Relaxed structures: Ga3Al4P2As5

In Ga3Al4P2As5, one As atom in 15 (site 1 of 5) was replaced by Ge or Sn. All runs used one cell of 42 atoms, in which the atoms and the lattice relaxed.

Ge substituting for As (site 1 of 5) in Ga3Al4P2As5 (R3m), 1 in 15, relaxed in r2SCAN:
42
Lattice="0 -6.8688 -0.0003 -5.9477 -3.4344 -0.0001 0 2.2887 -22.7662" pbc="T T T"
As -3.965 -4.581 -20.427
As 0 -4.58 -20.423
As -1.983 -1.146 -20.427
Al -3.964 -6.869 -19.585
Al -1.983 -3.435 -19.585
Al 0 -0.002 -19.588
As -3.965 -6.869 -17.127
As -1.983 -3.435 -17.127
As 0 -0.001 -17.131
Al -1.981 -5.725 -16.289
Al -3.967 -2.291 -16.289
Al 0 -2.289 -16.289
As -1.978 -5.727 -13.834
As -3.97 -2.293 -13.834
As 0 -2.285 -13.834
Ga -3.958 -4.583 -12.988
Ga 0 -4.572 -12.988
Ga -1.989 -1.149 -12.988
As -3.966 -4.579 -10.544
As 0 -4.581 -10.544
As -1.981 -1.144 -10.544
Ga -3.965 -6.869 -9.689
Ga -1.983 -3.435 -9.689
Ga 0 -0.001 -9.668
Ge 0 0 -7.265
As -3.965 -6.869 -7.229
As -1.983 -3.434 -7.229
Ga -1.954 -5.74 -6.358
Ga -3.994 -2.306 -6.358
Ga 0 -2.256 -6.358
P -1.991 -5.719 -3.987
P -3.957 -2.285 -3.987
P 0 -2.299 -3.987
Al -3.97 -4.576 -3.245
Al 0 -4.585 -3.245
Al -1.978 -1.142 -3.245
P -3.967 -4.579 -0.864
P 0 -4.582 -0.864
P -1.98 -1.144 -0.864
Al -3.965 -6.869 -0.121
Al -1.983 -3.435 -0.121
Al 0 0 -0.115

Ge substituting for As (site 1 of 5) in Ga3Al4P2As5 (R3m), 1 in 15, relaxed in PBEsol:
42
Lattice="0 -6.8601 -0.0004 -5.9398 -3.43 -0.0002 0 2.2854 -22.7366" pbc="T T T"
As -3.959 -4.575 -20.408
As 0 -4.574 -20.403
As -1.981 -1.145 -20.408
Al -3.959 -6.861 -19.562
Al -1.981 -3.431 -19.562
Al 0 -0.003 -19.566
As -3.96 -6.861 -17.106
As -1.98 -3.431 -17.106
As 0 -0.001 -17.111
Al -1.978 -5.718 -16.266
Al -3.962 -2.288 -16.265
Al 0 -2.286 -16.265
As -1.974 -5.72 -13.811
As -3.966 -2.29 -13.811
As 0 -2.281 -13.811
Ga -3.952 -4.578 -12.967
Ga 0 -4.565 -12.967
Ga -1.988 -1.148 -12.967
As -3.961 -4.573 -10.527
As 0 -4.576 -10.526
As -1.979 -1.143 -10.526
Ga -3.96 -6.861 -9.669
Ga -1.98 -3.431 -9.669
Ga 0 -0.001 -9.654
Ge 0 0 -7.253
As -3.959 -6.86 -7.215
As -1.98 -3.43 -7.215
Ga -1.951 -5.733 -6.348
Ga -3.989 -2.302 -6.347
Ga 0 -2.254 -6.348
P -1.989 -5.712 -3.982
P -3.951 -2.282 -3.982
P 0 -2.297 -3.982
Al -3.966 -4.57 -3.244
Al 0 -4.58 -3.244
Al -1.974 -1.14 -3.244
P -3.962 -4.573 -0.866
P 0 -4.576 -0.866
P -1.977 -1.143 -0.866
Al -3.96 -6.861 -0.13
Al -1.98 -3.431 -0.13
Al 0 0 -0.123

Sn substituting for As (site 1 of 5) in Ga3Al4P2As5 (R3m), 1 in 15, relaxed in r2SCAN:
42
Lattice="0 -6.89 -0.0001 -5.9664 -3.445 0 0 2.2964 -22.8813" pbc="T T T"
As -3.976 -4.595 -20.521
As 0 -4.592 -20.51
As -1.99 -1.15 -20.521
Al -3.976 -6.89 -19.679
Al -1.99 -3.445 -19.679
Al 0 -0.002 -19.687
As -3.977 -6.89 -17.22
As -1.989 -3.445 -17.22
As 0 -0.001 -17.233
Al -1.984 -5.744 -16.391
Al -3.982 -2.299 -16.39
Al 0 -2.292 -16.39
As -1.975 -5.749 -13.935
As -3.991 -2.304 -13.935
As 0 -2.282 -13.935
Ga -3.958 -4.605 -13.097
Ga 0 -4.57 -13.097
Ga -2.009 -1.16 -13.097
As -3.961 -4.603 -10.648
As 0 -4.574 -10.648
As -2.006 -1.158 -10.648
Ga 0 0 -9.877
Ga -3.977 -6.89 -9.768
Ga -1.989 -3.445 -9.768
As -3.977 -6.89 -7.269
As -1.989 -3.445 -7.269
Sn 0 0 -7.327
Ga -2.056 -5.702 -6.32
Ga 0 -2.375 -6.321
Ga -3.91 -2.257 -6.32
P -2.008 -5.73 -3.955
P -3.958 -2.285 -3.955
P 0 -2.319 -3.956
Al -3.985 -4.589 -3.216
Al 0 -4.602 -3.216
Al -1.981 -1.144 -3.216
P -3.984 -4.59 -0.837
P 0 -4.6 -0.837
P -1.982 -1.145 -0.837
Al -3.977 -6.891 -0.1
Al -1.99 -3.446 -0.099
Al 0 0.001 -0.083

Sn substituting for As (site 1 of 5) in Ga3Al4P2As5 (R3m), 1 in 15, relaxed in PBEsol:
42
Lattice="0 -6.88 -0.0001 -5.9574 -3.44 0 0 2.293 -22.8518" pbc="T T T"
As -3.97 -4.588 -20.503
As 0 -4.585 -20.488
As -1.988 -1.148 -20.503
Al -3.969 -6.879 -19.655
Al -1.988 -3.439 -19.655
Al 0 -0.003 -19.667
As -3.971 -6.88 -17.198
As -1.987 -3.44 -17.198
As 0 -0.001 -17.215
Al -1.98 -5.736 -16.367
Al -3.977 -2.296 -16.367
Al 0 -2.288 -16.367
As -1.97 -5.742 -13.912
As -3.987 -2.302 -13.912
As 0 -2.276 -13.912
Ga -3.95 -4.599 -13.076
Ga 0 -4.562 -13.075
Ga -2.008 -1.159 -13.076
As -3.954 -4.597 -10.631
As 0 -4.567 -10.63
As -2.003 -1.157 -10.631
Ga 0 -0.001 -9.865
Ga -3.971 -6.88 -9.747
Ga -1.986 -3.44 -9.747
As -3.971 -6.88 -7.257
As -1.987 -3.44 -7.257
Sn 0 0 -7.318
Ga -2.052 -5.694 -6.309
Ga 0 -2.371 -6.31
Ga -3.905 -2.254 -6.309
P 0 -2.316 -3.95
P -2.006 -5.722 -3.949
P -3.952 -2.282 -3.949
Al -3.981 -4.581 -3.214
Al 0 -4.596 -3.214
Al -1.977 -1.141 -3.214
P -3.979 -4.583 -0.839
P 0 -4.594 -0.839
P -1.978 -1.143 -0.839
Al -3.971 -6.881 -0.109
Al -1.987 -3.441 -0.109
Al 0 0.001 -0.09
